Relaxed structures: PbTe

In PbTe, a fraction x of the Pb atoms was replaced by Sn. Every composition used one cell of 12 atoms with 6 of these sites, and the atoms and the lattice relaxed.

PbTe (P63/mmc), relaxed in r2SCAN-L (VASP):
{"group": "P6_3/mmc", "cell": {"a": 4.551, "c": 7.943}, "sites": [["Pb", "2a", 0, 0, 0], ["Te", "2c", "1/3", "2/3", 0.25]]}

PbTe (P63/mmc), relaxed in HSE03 (our DFT code):
{"group": "P6_3/mmc", "cell": {"a": 4.535, "c": 7.921}, "sites": [["Pb", "2a", 0, 0, 0], ["Te", "2d", "1/3", "2/3", 0.75]]}

SnPb5Te6 (P-31m), relaxed in PBEsol (our DFT code):
{"group": "P-31m", "cell": {"a": 7.7, "c": 7.839}, "sites": [["Pb", "1b", 0, 0, 0.5], ["Pb", "2c", "1/3", "2/3", 0], ["Pb", "2d", "1/3", "2/3", 0.5], ["Sn", "1a", 0, 0, 0], ["Te", "6k", 0, 0.329, 0.7525]]}

SnPb5Te6 (P-31m), relaxed in LAK (VASP):
{"group": "P-31m", "cell": {"a": 8.049, "c": 8.056}, "sites": [["Pb", "1b", 0, 0, 0.5], ["Pb", "2c", "1/3", "2/3", 0], ["Pb", "2d", "1/3", "2/3", 0.5], ["Sn", "1a", 0, 0, 0], ["Te", "6k", 0, 0.3297, 0.7521]]}

SnPb5Te6 (P-31m), relaxed in HSE06 (our DFT code):
{"group": "P-31m", "cell": {"a": 7.814, "c": 7.897}, "sites": [["Pb", "1b", 0, 0, 0.5], ["Pb", "2c", "1/3", "2/3", 0], ["Pb", "2d", "1/3", "2/3", 0.5], ["Sn", "1a", 0, 0, 0], ["Te", "6k", 0, 0.3294, 0.7524]]}

SnPb5Te6 (P-31m), relaxed in HSE03 (our DFT code):
{"group": "P-31m", "cell": {"a": 7.821, "c": 7.901}, "sites": [["Pb", "1b", 0, 0, 0.5], ["Pb", "2c", "1/3", "2/3", 0], ["Pb", "2d", "1/3", "2/3", 0.5], ["Sn", "1a", 0, 0, 0], ["Te", "6k", 0, 0.3293, 0.7524]]}

SnPb5Te6 (P-31m), relaxed in LDA (CP2K):
{"group": "P-31m", "cell": {"a": 7.601, "c": 7.763}, "sites": [["Pb", "1b", 0, 0, 0.5], ["Pb", "2c", "1/3", "2/3", 0], ["Pb", "2d", "1/3", "2/3", 0.5], ["Sn", "1a", 0, 0, 0], ["Te", "6k", 0, 0.3299, 0.7519]]}

Sn2PbTe3 (P6322), unstable to distortion according to a learned potential, relaxed in r2SCAN (our DFT code):
{"group": "P6_322", "cell": {"a": 7.711, "c": 7.884}, "sites": [["Pb", "2c", "1/3", "2/3", 0.25], ["Sn", "2b", 0, 0, 0.25], ["Sn", "2d", "1/3", "2/3", 0.75], ["Te", "6g", 0, 0.3284, 0.5]]}

Sn2PbTe3 (P6322), unstable to distortion according to a learned potential, relaxed in PBEsol (our DFT code):
{"group": "P6_322", "cell": {"a": 7.594, "c": 7.781}, "sites": [["Pb", "2c", "1/3", "2/3", 0.25], ["Sn", "2b", 0, 0, 0.25], ["Sn", "2d", "1/3", "2/3", 0.75], ["Te", "6g", 0, 0.328, 0.5]]}

Sn2PbTe3 (P6322), unstable to distortion according to a learned potential, relaxed in LAK (VASP):
{"group": "P6_322", "cell": {"a": 7.936, "c": 8.028}, "sites": [["Pb", "2c", "1/3", "2/3", 0.25], ["Sn", "2b", 0, 0, 0.25], ["Sn", "2d", "1/3", "2/3", 0.75], ["Te", "6g", 0, 0.3289, 0.5]]}

Sn2PbTe3 (P6322), unstable to distortion according to a learned potential, relaxed in r2SCAN-L (VASP):
{"group": "P6_322", "cell": {"a": 7.726, "c": 7.894}, "sites": [["Pb", "2c", "1/3", "2/3", 0.25], ["Sn", "2b", 0, 0, 0.25], ["Sn", "2d", "1/3", "2/3", 0.75], ["Te", "6g", 0, 0.3287, 0.5]]}

Sn2PbTe3 (P6322), unstable to distortion according to a learned potential, relaxed in HSE06 (our DFT code):
{"group": "P6_322", "cell": {"a": 7.699, "c": 7.86}, "sites": [["Pb", "2c", "1/3", "2/3", 0.25], ["Sn", "2b", 0, 0, 0.25], ["Sn", "2d", "1/3", "2/3", 0.75], ["Te", "6g", 0, 0.3287, 0.5]]}

Sn2PbTe3 (P6322), unstable to distortion according to a learned potential, relaxed in HSE03 (our DFT code):
{"group": "P6_322", "cell": {"a": 7.705, "c": 7.861}, "sites": [["Pb", "2c", "1/3", "2/3", 0.25], ["Sn", "2b", 0, 0, 0.25], ["Sn", "2d", "1/3", "2/3", 0.75], ["Te", "6g", 0, 0.3285, 0.5]]}

Sn2PbTe3 (P6322), unstable to distortion according to a learned potential, relaxed in LDA (CP2K):
{"group": "P6_322", "cell": {"a": 7.524, "c": 7.74}, "sites": [["Pb", "2c", "1/3", "2/3", 0.25], ["Sn", "2b", 0, 0, 0.25], ["Sn", "2d", "1/3", "2/3", 0.75], ["Te", "6g", 0, 0.3296, 0.5]]}

Sn5PbTe6 (P-31m), relaxed in PBEsol (our DFT code):
{"group": "P-31m", "cell": {"a": 7.553, "c": 7.768}, "sites": [["Pb", "1b", 0, 0, 0.5], ["Sn", "1a", 0, 0, 0], ["Sn", "2c", "1/3", "2/3", 0], ["Sn", "2d", "1/3", "2/3", 0.5], ["Te", "6k", 0, 0.3384, 0.7525]]}

Sn5PbTe6 (P-31m), relaxed in LAK (VASP):
{"group": "P-31m", "cell": {"a": 7.892, "c": 8.02}, "sites": [["Pb", "1b", 0, 0, 0.5], ["Sn", "1a", 0, 0, 0], ["Sn", "2c", "1/3", "2/3", 0], ["Sn", "2d", "1/3", "2/3", 0.5], ["Te", "6k", 0, 0.3378, 0.7522]]}

Sn5PbTe6 (P-31m), relaxed in HSE06 (our DFT code):
{"group": "P-31m", "cell": {"a": 7.655, "c": 7.842}, "sites": [["Pb", "1b", 0, 0, 0.5], ["Sn", "1a", 0, 0, 0], ["Sn", "2c", "1/3", "2/3", 0], ["Sn", "2d", "1/3", "2/3", 0.5], ["Te", "6k", 0, 0.3381, 0.7523]]}

Sn5PbTe6 (P-31m), relaxed in HSE03 (our DFT code):
{"group": "P-31m", "cell": {"a": 7.664, "c": 7.837}, "sites": [["Pb", "1b", 0, 0, 0.5], ["Sn", "1a", 0, 0, 0], ["Sn", "2c", "1/3", "2/3", 0], ["Sn", "2d", "1/3", "2/3", 0.5], ["Te", "6k", 0, 0.3384, 0.7524]]}

Sn5PbTe6 (P-31m), relaxed in LDA (CP2K):
{"group": "P-31m", "cell": {"a": 7.495, "c": 7.735}, "sites": [["Pb", "1b", 0, 0, 0.5], ["Sn", "1a", 0, 0, 0], ["Sn", "2c", "1/3", "2/3", 0], ["Sn", "2d", "1/3", "2/3", 0.5], ["Te", "6k", 0, 0.3369, 0.7518]]}

SnTe (P63/mmc), relaxed in PBEsol (our DFT code):
{"group": "P6_3/mmc", "cell": {"a": 4.334, "c": 7.759}, "sites": [["Sn", "2a", 0, 0, 0], ["Te", "2c", "1/3", "2/3", 0.25]]}

SnTe (P63/mmc), relaxed in LAK (VASP):
{"group": "P6_3/mmc", "cell": {"a": 4.532, "c": 8.012}, "sites": [["Sn", "2a", 0, 0, 0], ["Te", "2d", "1/3", "2/3", 0.75]]}

SnTe (P63/mmc), relaxed in HSE06 (our DFT code):
{"group": "P6_3/mmc", "cell": {"a": 4.398, "c": 7.827}, "sites": [["Sn", "2a", 0, 0, 0], ["Te", "2c", "1/3", "2/3", 0.25]]}

SnTe (P63/mmc), relaxed in HSE03 (our DFT code):
{"group": "P6_3/mmc", "cell": {"a": 4.403, "c": 7.82}, "sites": [["Sn", "2a", 0, 0, 0], ["Te", "2c", "1/3", "2/3", 0.25]]}
